Relaxed structures: TaNb3N4

Shear strain was applied to TaNb3N4 between [100] and [001]. The strain is the decrease of the right angle between them, in hundredths of a radian. Indices refer to the conventional cell of the ordered crystal (C2). On the tetragonal axes of the simpler crystal in which Nb and Ta aren't told apart, [001] is of the type <110> and [100] is of the type <110>. Only the atoms relaxed in the strained cells.

TaNb3N4 (C2), +0.75% shear strain between [100] and [001], relaxed in PBEsol (GPAW):
{"group": "C2", "cell": {"a": 4.077, "b": 10.217, "c": 4.077, "beta": 90.43}, "sites": [["N", "2a", 0, 0.9186, 0], ["N", "2b", 0, 0.4184, 0.5], ["N", "4c", 0.2491, 0.667, 0.751], ["Nb", "2b", 0, 0, 0.5], ["Nb", "4c", 0.2493, 0.2494, 0.7497], ["Ta", "2a", 0, 0.4995, 0]]}

TaNb3N4 (C2), +1.5% shear strain between [100] and [001], relaxed in PBEsol (GPAW):
{"group": "C2", "cell": {"a": 4.077, "b": 10.217, "c": 4.077, "beta": 90.86}, "sites": [["N", "2a", 0, 0.9186, 0], ["N", "2b", 0, 0.4184, 0.5], ["N", "4c", 0.2491, 0.667, 0.751], ["Nb", "2b", 0, 0, 0.5], ["Nb", "4c", 0.2493, 0.2494, 0.7497], ["Ta", "2a", 0, 0.4995, 0]]}

TaNb3N4 (C2), +2.25% shear strain between [100] and [001], relaxed in PBEsol (GPAW):
{"group": "C2", "cell": {"a": 4.078, "b": 10.217, "c": 4.078, "beta": 91.29}, "sites": [["N", "2a", 0, 0.9186, 0], ["N", "2b", 0, 0.4184, 0.5], ["N", "4c", 0.249, 0.667, 0.751], ["Nb", "2b", 0, 0, 0.5], ["Nb", "4c", 0.2493, 0.2494, 0.7498], ["Ta", "2a", 0, 0.4995, 0]]}
